SrYAgSSe2 (Cmcm)

SrYAgSSe2 was built from BaYAgSSe2 (Cmcm) by replacing Ba by Sr.

How was it computed?
Structure relaxed by r2SCAN in our DFT code. Also run on that structure: the hybrid HSE06 (VASP).

Computing times, on virtual CPUs of a shared AMD EPYC server
Method | k-points | One run
r2SCAN (our DFT code) | 6×6×2 | 83 s on 1 CPU
HSE06 (VASP) | 3×3×1 | not given
DD-RSH-CAM (VASP) | 3×3×1 | not given
One run is the wall time to compute the 12-atom cell from scratch, at fixed geometry with those k-points, plus any analysis of its bands, orbitals and charges, which differs between methods. One run of DD-RSH-CAM (VASP) leaves out the run for its permittivity.

The formation energy's elemental references include the S8 molecule. For the thermal conductivity, force constants were fitted to randomly displaced supercells, with k-meshes of their own, for the phonons' Boltzmann equation with three-phonon, four-phonon and isotope scattering. The crystal is perfect, ordered and at its 0 K volume, and conduction and scattering by electrons are left out. With r2SCAN or PBEsol, half of about 90 measured crystals came within a fifth and nine in ten within a factor of 2, not counting the softest and most anharmonic, for which no value is given. Heat that tunnels between modes is added, by Wigner's formula. A random alloy can conduct several times less than an ordered one, and tens of times less if its masses differ widely. A learned potential lacks long-range dipole forces, and is typically 10 to 25% from DFT.

Where are the atoms?
The crystal is orthorhombic (Cmcm). Its primitive cell in extended XYZ format, in Å:
12
Lattice="2.0802 -6.8242 0 2.0802 6.8242 0 0 0 10.4106" pbc="T T T"
S 2.08 -5.696 2.603
S 2.08 5.696 7.808
Se 2.08 -1.949 0.561
Se 2.08 1.949 9.849
Se 2.08 1.949 5.766
Se 2.08 -1.949 4.644
Y 0 0 0
Y 0 0 5.205
Ag 2.08 -0.336 2.603
Ag 2.08 0.336 7.808
Sr 2.08 3.311 2.603
Sr 2.08 -3.311 7.808

What is known of its stability?
At 0 K, r2SCAN finds no imaginary vibration at the zone centre.

What does the calculation predict?
Property | r2SCAN | HSE06
Band gap (eV) | 1.84 | 2.35
Formation energy (eV/atom) | −1.807 | n/a
Volume per atom (Å³) | 24.63 | n/a
Mean lattice thermal conductivity at 300 K (W/(m K)) | 1.57 | n/a

In r2SCAN the gap is indirect; the valence edge is mainly Se p and S p; the conduction edge is mainly Y d.